Computed properties of Pb4Cd3Te2SSe4 (Cm)

This crystal was built from Pb4Sn3S3Se4 (Cm; itself made from PbSe by substitution) by replacing Sn by Cd, then replacing 66.7% of the S by Te in an ordered pattern.

Method
The geometry is from PBEsol (VASP, 450 eV cutoff) under symmetry constraints. Single-point runs followed with the hybrid HSE06 (VASP). Values from the machine-learned potential SevenNet-l3i5 follow a separate relaxation.

Computing times, on virtual CPUs of a shared Intel Xeon server
Method | k-points | One run
PBEsol (VASP) | 5×5×3 | 3.5 min on 4 CPUs
r2SCAN (VASP) | 5×5×3 | 6.5 min on 12 CPUs
MS-B86bl (VASP) | 5×5×3 | 6.6 min on 4 CPUs
HSE06 (VASP) | 3×3×2 | 9.2 min on 16 CPUs
SevenNet-l3i5 | n/a | under 1 s on 1 CPU
One run is the wall time to compute the 14-atom cell from scratch, at fixed geometry with those k-points, plus any analysis of its bands, orbitals and charges, which differs between methods.

Spin-orbit coupling is left out of the properties listed below, though the crystal holds Pb and Te. The formation energy's elemental references include the S8 molecule.

Structure
data_Pb4Cd3Te2SSe4
_symmetry_space_group_name_H-M 'Cm'
_symmetry_Int_Tables_number 8
_cell_length_a 13.252
_cell_length_b 6.055
_cell_length_c 9.572
_cell_angle_alpha 90
_cell_angle_beta 99.78
_cell_angle_gamma 90
loop_
_atom_site_label
_atom_site_fract_x
_atom_site_fract_y
_atom_site_fract_z
Te1 0.492 0 0.9857
S1 0.9443 0 0.2843
Te2 0.3401 0 0.5767
Se1 0.6438 0 0.4159
Se2 0.0824 0 0.7057
Se3 0.8014 0 0.8623
Se4 0.2019 0 0.1274
Cd1 0.9952 0 0.0261
Cd2 0.2726 0 0.8708
Cd3 0.129 0 0.4304
Pb1 0.4284 0 0.2874
Pb2 0.862 0 0.5776
Pb3 0.7222 0 0.145
Pb4 0.5846 0 0.7046

Properties
Property | Method and value
Band gap (eV) | PBEsol gives 0.14, HSE06 gives 0.65
Formation energy (eV/atom) | PBEsol gives −0.426, SevenNet-l3i5 gives −0.470
Volume per atom (Å³) | PBEsol gives 27.03, SevenNet-l3i5 gives 29.09

Stability
At 0 K, SevenNet-l3i5 finds it unstable, with imaginary vibration at the zone centre (down to 51i cm⁻¹).